Relaxed structures: CeAgAs2

One point defect at a time was put into CeAgAs2: Ag-on-As antisite (next to 4 Ag and 4 Ce); Ce vacancy; Ag-on-Ce antisite. The perfect cell has 32 atoms. Its lattice was held, and the atoms relaxed.

A neutral Ag-on-As antisite (next to 4 Ag and 4 Ce) in CeAgAs2 (P4/nmm), 32-atom cell, spin-polarized, relaxed in PBEsol:
{"group": "I4mm", "cell": {"a": 8.067, "c": 19.944}, "sites": [["Ag", "2a", 0, 0, 0.403], ["Ag", "8d", 0, 0.2495, 0.4998], ["Ag", "8d", 0, 0.2502, 0.001], ["As", "2a", 0, 0, 0.9087], ["As", "4b", 0, 0.5, 0.4079], ["As", "8c", 0.2497, 0.2497, 0.593], ["As", "8d", 0, 0.2469, 0.2509], ["As", "8d", 0, 0.2487, 0.749], ["Ce", "2a", 0, 0, 0.1377], ["Ce", "2a", 0, 0, 0.6358], ["Ce", "4b", 0, 0.5, 0.1384], ["Ce", "8c", 0.2442, 0.2442, 0.8618]]}

A neutral Ce vacancy in CeAgAs2 (P4/nmm), 32-atom cell, spin-polarized, relaxed in PBEsol:
{"group": "I4mm", "cell": {"a": 8.067, "c": 19.944}, "sites": [["Ag", "8d", 0, 0.2477, 0.0038], ["Ag", "8d", 0, 0.2511, 0.4995], ["As", "2a", 0, 0, 0.4059], ["As", "2a", 0, 0, 0.909], ["As", "4b", 0, 0.5, 0.4059], ["As", "8c", 0.2485, 0.2485, 0.5919], ["As", "8d", 0, 0.2358, 0.2479], ["As", "8d", 0, 0.2409, 0.7502], ["Ce", "2a", 0, 0, 0.6332], ["Ce", "4b", 0, 0.5, 0.1387], ["Ce", "8c", 0.2495, 0.2495, 0.363]]}

A neutral Ag-on-Ce antisite in CeAgAs2 (P4/nmm), 32-atom cell, spin-polarized, relaxed in PBEsol:
{"group": "I4mm", "cell": {"a": 8.067, "c": 19.944}, "sites": [["Ag", "2a", 0, 0, 0.1369], ["Ag", "8d", 0, 0.2475, 0.003], ["Ag", "8d", 0, 0.2513, 0.4991], ["As", "2a", 0, 0, 0.4061], ["As", "2a", 0, 0, 0.908], ["As", "4b", 0, 0.5, 0.4057], ["As", "8c", 0.2471, 0.2471, 0.5921], ["As", "8d", 0, 0.2487, 0.2491], ["As", "8d", 0, 0.2506, 0.7506], ["Ce", "2a", 0, 0, 0.6367], ["Ce", "4b", 0, 0.5, 0.1374], ["Ce", "8c", 0.2497, 0.2497, 0.3627]]}
